Relaxed structures: Mg2Pb5Se7

In Mg2Pb5Se7, one Mg atom in 4 was replaced by Na or Au. All runs used one cell of 28 atoms, in which the atoms and the lattice relaxed.

Mg2Pb5Se7 (P-1), relaxed in r2SCAN:
{"group": "P-1", "cell": {"a": 4.198, "b": 7.349, "c": 12.85, "alpha": 84.94, "beta": 89.99, "gamma": 73.41}, "sites": [["Mg", "2i", 0.4277, 0.1446, 0.2141], ["Pb", "1b", 0, 0, 0.5], ["Pb", "2i", 0.143, 0.7139, 0.0724], ["Pb", "2i", 0.2876, 0.425, 0.6475], ["Se", "1d", 0.5, 0, 0], ["Se", "2i", 0.0523, 0.8957, 0.2741], ["Se", "2i", 0.1984, 0.6035, 0.8474], ["Se", "2i", 0.3576, 0.2847, 0.4133]]}

Mg2Pb5Se7 (P-1), relaxed in PBEsol:
{"group": "P-1", "cell": {"a": 4.168, "b": 7.266, "c": 12.686, "alpha": 84.74, "beta": 89.98, "gamma": 73.34}, "sites": [["Mg", "2i", 0.428, 0.1439, 0.2117], ["Pb", "1b", 0, 0, 0.5], ["Pb", "2i", 0.1442, 0.7111, 0.0725], ["Pb", "2i", 0.2899, 0.4204, 0.6454], ["Se", "1d", 0.5, 0, 0], ["Se", "2i", 0.0528, 0.8949, 0.2749], ["Se", "2i", 0.1992, 0.6021, 0.8478], ["Se", "2i", 0.3572, 0.2855, 0.4139]]}

Na substituting for Mg in Mg2Pb5Se7 (P-1), 1 in 4, relaxed in r2SCAN:
28
Lattice="7.0447 2.1128 0.0148 0.0047 8.4356 -0.0067 -1.2534 -4.2286 12.7766" pbc="T T T"
Se 7.015 4.201 0.015
Pb 1.977 4.229 0.929
Pb 1.927 8.447 0.911
Se 3.981 2.236 1.921
Se 3.973 6.224 1.922
Mg 5.759 4.218 2.745
Na 5.793 8.437 2.672
Se 0.491 0.106 3.548
Se 0.473 4.081 3.578
Pb 2.503 2.1 4.483
Pb 2.563 6.317 4.499
Se 4.545 4.237 5.32
Se 4.477 -0.034 5.471
Pb 6.411 2.104 6.389
Pb 6.407 6.329 6.376
Se 1.266 2.106 7.533
Se 1.277 6.327 7.503
Pb 3.257 -0.005 8.262
Pb 3.227 4.212 8.27
Se 5.394 2.099 9.271
Se 5.407 6.358 9.276
Mg 0.036 -2.11 10.048
Mg 0.022 2.097 10.078
Se 1.74 4.208 10.829
Se 1.702 -0.034 10.866
Pb 3.875 -2.117 11.857
Pb 3.882 2.097 11.858
Se -1.192 2.121 12.57

Na substituting for Mg in Mg2Pb5Se7 (P-1), 1 in 4, relaxed in PBEsol:
28
Lattice="6.9672 2.0939 0.0093 0.003 8.3657 -0.005 -1.2492 -4.1909 12.6244" pbc="T T T"
Pb 1.934 4.198 0.918
Pb 1.922 8.374 0.909
Se 3.931 2.215 1.889
Se 3.917 6.179 1.895
Na 5.73 8.367 2.621
Mg 5.699 4.182 2.68
Se 0.485 0.099 3.514
Se 0.465 4.05 3.536
Pb 2.476 2.082 4.462
Pb 2.491 6.265 4.471
Se 4.484 4.203 5.261
Se 4.425 -0.034 5.392
Pb 6.338 2.086 6.31
Pb 6.341 6.278 6.307
Se 1.255 2.091 7.425
Se 1.257 6.277 7.408
Pb 3.226 4.183 8.149
Pb 3.239 -0.002 8.153
Se 5.32 2.087 9.148
Se 5.338 6.3 9.152
Mg 0.015 -2.093 9.966
Mg 0.017 2.08 9.958
Se 1.683 -0.03 10.73
Se 1.721 4.172 10.701
Pb 3.795 -2.103 11.715
Pb 3.803 2.079 11.723
Se -1.19 2.106 12.418
Se 5.693 -0.026 12.625

Au substituting for Mg in Mg2Pb5Se7 (P-1), 1 in 4, relaxed in r2SCAN:
28
Lattice="7.0163 2.0771 -0.0495 -0.0162 8.3622 -0.0167 -1.3497 -4.204 12.9692" pbc="T T T"
Se 6.962 4.225 0.202
Pb 1.917 4.18 0.871
Pb 1.878 8.343 0.872
Se 3.992 2.087 1.976
Se 4.122 6.421 1.996
Mg 5.7 4.175 2.712
Au 5.688 8.35 2.711
Se 0.243 -0.157 3.502
Se 0.333 4.172 3.626
Pb 2.462 2.089 4.473
Pb 2.486 6.281 4.509
Se 4.363 4.106 5.3
Se 4.278 -0.01 5.677
Pb 6.315 2.05 6.416
Pb 6.297 6.253 6.424
Se 1.182 6.223 7.503
Se 1.163 2.077 7.655
Pb 3.152 4.135 8.345
Pb 3.195 -0.012 8.382
Se 5.299 2.015 9.345
Se 5.302 6.292 9.388
Mg 0.065 -2.112 9.992
Mg -0.019 2.062 10.152
Se 1.692 4.221 10.963
Se 1.614 -0.098 11.075
Pb 3.792 -2.13 11.954
Pb 3.81 2.075 11.976
Se -1.16 2.059 12.592

Au substituting for Mg in Mg2Pb5Se7 (P-1), 1 in 4, relaxed in PBEsol:
28
Lattice="6.9388 2.0728 -0.0496 0.0013 8.2859 -0.0235 -1.3413 -4.1796 12.7074" pbc="T T T"
Se 0.052 2.12 0.036
Pb 1.966 4.175 0.897
Pb 1.905 8.267 0.864
Se 4.011 2.026 1.931
Se 4.054 6.311 1.939
Mg 5.641 4.135 2.642
Au 5.636 8.279 2.651
Se 0.274 -0.106 3.436
Se 0.296 4.17 3.469
Pb 2.365 2.048 4.417
Pb 2.411 6.203 4.481
Se 4.326 4.083 5.203
Se 4.239 -0.002 5.45
Pb 6.24 2.036 6.304
Pb 6.223 6.205 6.288
Se 1.165 2.051 7.424
Se 1.165 6.172 7.397
Pb 3.166 -0.024 8.182
Pb 3.162 4.117 8.158
Se 5.233 2.022 9.148
Se 5.242 6.207 9.149
Mg -0.035 -2.088 10.011
Mg -0.005 2.032 9.951
Se 1.677 4.157 10.738
Se 1.65 -0.056 10.825
Pb 3.739 -2.121 11.75
Pb 3.727 2.064 11.752
Se -1.142 2.025 12.387
